HfZrTiN2 (Cm)

HfZrTiN2 was built from Zr2TiN2 (C2/m) by replacing 50% of the Zr by Hf in an ordered pattern.

r2SCAN: meta-GGA DFT (VASP), gave the structure
PBEsol: plane-wave DFT (VASP), relaxed for itself
PET-MAD-S 1.6: machine-learned potential, relaxed for itself

Computing times, on virtual CPUs of a shared Intel Xeon server
Method | k-points | One run
r2SCAN (VASP) | 8×8×6 | 4.9 min on 8 CPUs
PBEsol (VASP) | 8×8×6 | 3.6 min on 4 CPUs
r2SCAN-L (VASP) | 8×8×6 | 3.3 min on 6 CPUs
r2SCAN+rVV10 (VASP) | 8×8×6 | 4.9 min on 8 CPUs
PET-MAD-S 1.6 | n/a | under 1 s on 1 CPU
One run is the wall time to compute the 10-atom cell from scratch, at fixed geometry with those k-points, plus any analysis of its bands, orbitals and charges, which differs between methods.

Optical values are for the mean permittivity over polarisations, from direct transitions, broadened by 0.1 eV or more, and lack excitons, local fields and phonons. They have a k-mesh of their own (12×12×8), which can leave them a few per cent off. Free electrons have Gaussian fillings of 0.2 eV here, and an assumed damping of 0.1 eV. In tests on known metals, the reflectance of orange or red light was typically 5 points off, but up to 30 in coloured ones such as copper and gold. In tests on known crystals, the index and extinction at 193 nm were typically 0.1 off, and at times 0.6.

data_HfZrTiN2
_symmetry_space_group_name_H-M 'Cm'
_symmetry_Int_Tables_number 8
_cell_length_a 10.099
_cell_length_b 4.642
_cell_length_c 6.183
_cell_angle_alpha 90
_cell_angle_beta 114.04
_cell_angle_gamma 90
loop_
_atom_site_label
_atom_site_fract_x
_atom_site_fract_y
_atom_site_fract_z
N1 0.1689 0 0.0849
N2 0.8282 0 0.9107
N3 0.4963 0 0.7485
N4 0.5085 0 0.2547
Ti1 0.3527 0 0.3965
Ti2 0.6478 0 0.6028
Zr1 0.0167 0 0.2656
Hf1 0.9819 0 0.738
Zr2 0.3261 0 0.8963
Hf2 0.6728 0 0.102

At 0 K, PET-MAD-S 1.6 finds no imaginary vibration in a supercell of 80 atoms.

Formation energy (eV/atom): r2SCAN gives −1.678, PBEsol gives −1.664, PET-MAD-S 1.6 gives −1.634
Volume per atom (Å³): r2SCAN gives 13.24, PBEsol gives 12.99, PET-MAD-S 1.6 gives 13.29
Reflectance at 589 nm (%): r2SCAN gives 51.0, PBEsol gives 50.1
Refractive index at 589 nm: r2SCAN gives 2.89, PBEsol gives 2.82
Extinction coefficient at 193 nm: r2SCAN gives 1.57, PBEsol gives 1.73
Bulk modulus (GPa): PET-MAD-S 1.6 gives 188

It has no band gap in r2SCAN, and the states at the Fermi level are mainly Ti d, Zr d and Hf d.